Relaxed structures: Ba3Sb2P

In Ba3Sb2P, every Ba atom was replaced by Ca or Sr. Each began in the structure of Ba3Sb2P, and the atoms and the lattice relaxed within its symmetry.

Ba3Sb2P (P-62m), relaxed in PBEsol (VASP):
{"group": "P-62m", "cell": {"a": 8.935, "c": 6.596}, "sites": [["Ba", "3f", 0, 0.292, 0], ["Ba", "3g", 0, 0.6652, 0.5], ["P", "2e", 0, 0, 0.3274], ["Sb", "4h", "1/3", "2/3", 0.2206]]}

Ba3Sb2P (P-62m), relaxed in TM (VASP):
{"group": "P-62m", "cell": {"a": 8.965, "c": 6.679}, "sites": [["Ba", "3f", 0, 0.2917, 0], ["Ba", "3g", 0, 0.6643, 0.5], ["P", "2e", 0, 0, 0.3286], ["Sb", "4h", "1/3", "2/3", 0.2169]]}

Ca3Sb2P (P-62m), relaxed in PBEsol (VASP):
{"group": "P-62m", "cell": {"a": 8.075, "c": 6.107}, "sites": [["Ca", "3f", 0, 0.2966, 0], ["Ca", "3g", 0, 0.6733, 0.5], ["P", "2e", 0, 0, 0.3089], ["Sb", "4h", "1/3", "2/3", 0.241]]}

Ca3Sb2P (P-62m), relaxed in TM (VASP):
{"group": "P-62m", "cell": {"a": 8.096, "c": 6.122}, "sites": [["Ca", "3f", 0, 0.2974, 0], ["Ca", "3g", 0, 0.6724, 0.5], ["P", "2e", 0, 0, 0.3094], ["Sb", "4h", "1/3", "2/3", 0.2399]]}

Sr3Sb2P (P-62m), relaxed in PBEsol (VASP):
{"group": "P-62m", "cell": {"a": 8.519, "c": 6.321}, "sites": [["P", "2e", 0, 0, 0.3168], ["Sb", "4h", "1/3", "2/3", 0.2337], ["Sr", "3f", 0, 0.2959, 0], ["Sr", "3g", 0, 0.6688, 0.5]]}

Sr3Sb2P (P-62m), relaxed in TM (VASP):
{"group": "P-62m", "cell": {"a": 8.542, "c": 6.36}, "sites": [["P", "2e", 0, 0, 0.317], ["Sb", "4h", "1/3", "2/3", 0.2308], ["Sr", "3f", 0, 0.2955, 0], ["Sr", "3g", 0, 0.6682, 0.5]]}

Sr3Sb2P (P-62m), held on the lattice of Ba3Sb2P, relaxed in r2SCAN (VASP):
{"group": "P-62m", "cell": {"a": 9.016, "c": 6.811}, "sites": [["P", "2e", 0, 0, 0.3263], ["Sb", "4h", "1/3", "2/3", 0.2194], ["Sr", "3f", 0, 0.3016, 0], ["Sr", "3g", 0, 0.6715, 0.5]]}

Sr3Sb2P (P-62m), held on the lattice of Ba3Sb2P, relaxed in PBEsol (VASP):
{"group": "P-62m", "cell": {"a": 8.893, "c": 6.677}, "sites": [["P", "2e", 0, 0, 0.324], ["Sb", "4h", "1/3", "2/3", 0.2251], ["Sr", "3f", 0, 0.3002, 0], ["Sr", "3g", 0, 0.6714, 0.5]]}

Sr3Sb2P (P-62m), held on the lattice of Ba3Sb2P, relaxed in TM (VASP):
{"group": "P-62m", "cell": {"a": 8.937, "c": 6.735}, "sites": [["P", "2e", 0, 0, 0.3242], ["Sb", "4h", "1/3", "2/3", 0.2216], ["Sr", "3f", 0, 0.3002, 0], ["Sr", "3g", 0, 0.6711, 0.5]]}
